CdCoO2 (P4/mmm)

This crystal was derived from CdSnO2 (P4mm; itself made from SnO by substitution) by replacing Sn by Co.

rev-vdW-DF2: plane-wave DFT (VASP), gave the structure

Computing times, on virtual CPUs of a shared server
Method | k-points | One run
rev-vdW-DF2 (VASP) | 9×9×9 | 3.8 min on 1 CPU
One run is the wall time to compute the 4-atom cell from scratch, at fixed geometry with those k-points, plus any analysis of its bands, orbitals and charges, which differs between methods.

The cell's proportions changed by 30% as it relaxed. A machine-learned potential finds that this structure, once disturbed, distorts and gains at least 49 meV per atom. The density of states is a broadened average over interpolated bands, and can be 20% or more from the value at the Fermi level itself. rev-vdW-DF2 often misses the gap of magnetic compounds like this one. The Fermi velocity is from interpolated bands, which at times puts it 10 to 20% too low. Bulk CdCoO2 was computed with parallel spins. At its relaxed geometry under rev-vdW-DF2, the lower of two antiparallel starts ends about 105 meV per magnetic atom higher, and no other order was tried.

Property | rev-vdW-DF2
Formation energy (eV/atom) | −0.901
Spin moment per atom (μB) | 0.42
Volume per atom (Å³) | 11.40
Density of states at E_F (states/eV per atom) | 0.83
Mean Fermi velocity (10⁵ m/s) | 2.5

It has no band gap in rev-vdW-DF2, and the states at the Fermi level are mainly Co d.

The crystal is tetragonal, P4/mmm (No. 123), with a = 3.789 Å, c = 3.176 Å. Its sites are O 2f (0, 1/2, 0); Cd 1d (1/2, 1/2, 1/2); Co 1a (0, 0, 0).